Relaxed structures: WCl6

Hydrostatic pressure was applied to WCl6. The atoms and the lattice relaxed at each pressure.

WCl6 (R-3), relaxed in rVV10 (our DFT code):
{"group": "R-3", "cell": {"a": 6.062, "c": 16.605}, "sites": [["Cl", "18f", 0.0042, 0.6895, 0.0807], ["W", "3a", 0, 0, 0]]}

WCl6 (R-3), relaxed in r2SCAN+D3(BJ) (our DFT code):
{"group": "R-3", "cell": {"a": 6.096, "c": 16.713}, "sites": [["Cl", "18f", 0.005, 0.3094, 0.0792], ["W", "3a", 0, 0, 0]]}

WCl6 (R-3), relaxed in LDA (GPAW):
{"group": "R-3", "cell": {"a": 5.827, "c": 15.912}, "sites": [["Cl", "18f", 0.0025, 0.3197, 0.0825], ["W", "3a", 0, 0, 0]]}

WCl6 (R-3), relaxed in rev-vdW-DF2 (CP2K):
{"group": "R-3", "cell": {"a": 6.032, "c": 16.578}, "sites": [["Cl", "18f", 0.0029, 0.6901, 0.08], ["W", "3a", 0, 0, 0]]}

WCl6 (R-3), at 2 GPa, relaxed in HSE06+D3 (VASP):
{"group": "R-3", "cell": {"a": 5.953, "c": 16.335}, "sites": [["Cl", "18f", 0.0049, 0.3139, 0.0804], ["W", "3a", 0, 0, 0]]}

WCl6 (R-3), at 2 GPa, relaxed in rVV10 (our DFT code):
{"group": "R-3", "cell": {"a": 5.874, "c": 16.178}, "sites": [["Cl", "18f", 0.0026, 0.3229, 0.0826], ["W", "3a", 0, 0, 0]]}

WCl6 (R-3), at 2 GPa, relaxed in r2SCAN+D3(BJ) (our DFT code):
{"group": "R-3", "cell": {"a": 5.869, "c": 16.168}, "sites": [["Cl", "18f", 0.0031, 0.3193, 0.0816], ["W", "3a", 0, 0, 0]]}

WCl6 (R-3), at 2 GPa, relaxed in LDA (GPAW):
{"group": "R-3", "cell": {"a": 5.682, "c": 15.61}, "sites": [["Cl", "18f", 0.0014, 0.675, 0.0838], ["W", "3a", 0, 0, 0]]}

WCl6 (R-3), at 2 GPa, relaxed in rev-vdW-DF2 (CP2K):
{"group": "R-3", "cell": {"a": 5.836, "c": 16.095}, "sites": [["Cl", "18f", 0.0016, 0.68, 0.0821], ["W", "3a", 0, 0, 0]]}

WCl6 (R-3), at 4 GPa, relaxed in HSE06+D3 (VASP):
{"group": "R-3", "cell": {"a": 5.792, "c": 15.957}, "sites": [["Cl", "18f", 0.0034, 0.6825, 0.0821], ["W", "3a", 0, 0, 0]]}

WCl6 (R-3), at 4 GPa, relaxed in rVV10 (our DFT code):
{"group": "R-3", "cell": {"a": 5.76, "c": 15.916}, "sites": [["Cl", "18f", 0.0017, 0.6739, 0.0837], ["W", "3a", 0, 0, 0]]}

WCl6 (R-3), at 4 GPa, relaxed in r2SCAN+D3(BJ) (our DFT code):
{"group": "R-3", "cell": {"a": 5.745, "c": 15.872}, "sites": [["Cl", "18f", 0.0021, 0.3247, 0.0829], ["W", "3a", 0, 0, 0]]}

WCl6 (R-3), at 4 GPa, relaxed in LDA (GPAW):
{"group": "R-3", "cell": {"a": 5.586, "c": 15.401}, "sites": [["Cl", "18f", 0.0006, 0.6698, 0.0847], ["W", "3a", 0, 0, 0]]}

WCl6 (R-3), at 4 GPa, relaxed in rev-vdW-DF2 (CP2K):
{"group": "R-3", "cell": {"a": 5.723, "c": 15.82}, "sites": [["Cl", "18f", 0.0009, 0.6742, 0.0833], ["W", "3a", 0, 0, 0]]}

WCl6 (R-3), at 8 GPa, relaxed in HSE06+D3 (VASP):
{"group": "R-3", "cell": {"a": 5.603, "c": 15.511}, "sites": [["Cl", "18f", 0.0018, 0.3292, 0.0839], ["W", "3a", 0, 0, 0]]}

WCl6 (R-3), at 8 GPa, relaxed in rVV10 (our DFT code):
{"group": "R-3", "cell": {"a": 5.612, "c": 15.568}, "sites": [["Cl", "18f", 0.0003, 0.6675, 0.4183], ["W", "3a", 0, 0, 0]]}

WCl6 (R-3), at 8 GPa, relaxed in r2SCAN+D3(BJ) (our DFT code):
{"group": "R-3", "cell": {"a": 5.589, "c": 15.495}, "sites": [["Cl", "18f", 0.0009, 0.3316, 0.0844], ["W", "3a", 0, 0, 0]]}

WCl6 (R-3), at 8 GPa, relaxed in LDA (GPAW):
{"group": "R-3", "cell": {"a": 5.456, "c": 15.111}, "sites": [["Cl", "18f", 0.0004, 0.337, 0.9142], ["W", "3a", 0, 0, 0]]}

WCl6 (R-3), at 8 GPa, relaxed in rev-vdW-DF2 (CP2K):
{"group": "R-3", "cell": {"a": 5.575, "c": 15.459}, "sites": [["Cl", "18f", 0, 0.3334, 0.418], ["W", "3a", 0, 0, 0]]}
